Relaxed structures: AlSb

In strained AlSb, one Al atom in 16 was replaced by Si or Pb. All runs used one cell of 32 atoms, in which the atoms and the lattice normal to the strained plane relaxed.

Si substituting for Al in AlSb (Cmc21), under +1.2% of biaxial strain in the (11-20) plane, 1 in 16, relaxed in PBE (VASP):
32
Lattice="7.32 -7.7022 0 -7.32 -7.7022 0 -7.32 0 -8.7164" pbc="T T T"
Sb -10.05 -10.288 -8.704
Al -7.324 -10.279 -8.707
Sb -6.398 -5.117 -8.714
Al -3.673 -5.132 -8.707
Al -10.996 -8.971 -6.53
Sb -6.404 -8.968 -6.535
Al -3.676 -8.971 -6.544
Sb -10.058 -6.423 -6.543
Al -7.331 -6.416 -6.538
Sb -2.738 -6.423 -6.532
Al -0.011 -6.416 -6.537
Sb -6.404 -1.266 -6.54
Al -3.673 -12.834 -4.367
Al -7.328 -10.268 -4.352
Sb -2.73 -10.288 -4.371
Al -0.004 -10.279 -4.368
Sb -6.397 -5.123 -4.358
Sb 0.922 -5.117 -4.361
Al -3.675 -5.143 -4.342
Sb -2.742 -2.588 -4.346
Sb -2.74 -14.129 -2.179
Sb -6.393 -8.968 -2.179
Al -3.657 -8.996 -2.179
Sb 0.922 -8.981 -2.179
Si 3.655 -8.982 -2.179
Al -7.327 -6.418 -2.179
Sb -2.723 -6.447 -2.179
Al 0.008 -6.415 -2.179
Sb 0.923 -12.826 0
Sb 4.578 -10.29 -0.012
Al -3.675 -5.143 -0.016
Al -0.008 -2.566 -0.006

Pb substituting for Al in AlSb (Cmc21), under +1.2% of biaxial strain in the (11-20) plane, 1 in 16, spin-polarized, relaxed in PBE (VASP):
32
Lattice="7.32 -7.7022 0 -7.32 -7.7022 0 -7.32 0 -8.8235" pbc="T T T"
Sb -6.386 -12.817 -8.803
Al -7.387 -10.286 -8.791
Sb -10.104 -10.243 -8.812
Al -10.988 -5.184 -8.783
Al -3.668 -5.093 -8.794
Al -7.259 -2.589 -8.793
Sb -2.633 -10.416 -8.628
Al -10.991 -8.979 -6.615
Sb -6.389 -8.973 -6.64
Al -3.671 -8.979 -6.62
Sb -10.048 -6.448 -6.588
Al -7.321 -6.422 -6.615
Sb -2.728 -6.448 -6.648
Al -0.001 -6.422 -6.62
Sb -6.389 -1.271 -6.595
Sb -2.633 -2.713 -4.607
Al -3.668 -5.184 -4.453
Al -3.668 -12.795 -4.441
Al -7.259 -10.291 -4.442
Al -0.067 -10.286 -4.444
Sb -2.784 -10.243 -4.423
Sb 0.932 -5.156 -4.408
Sb -6.386 -5.114 -4.433
Sb -2.637 -13.86 -2.206
Sb -6.424 -8.978 -2.206
Al -3.681 -8.978 -2.206
Sb 0.66 -8.989 -2.206
Pb 3.665 -8.975 -2.206
Al -7.263 -6.38 -2.206
Sb -2.784 -6.408 -2.206
Al -0.06 -6.394 -2.206
Sb 0.932 -5.156 -0.003
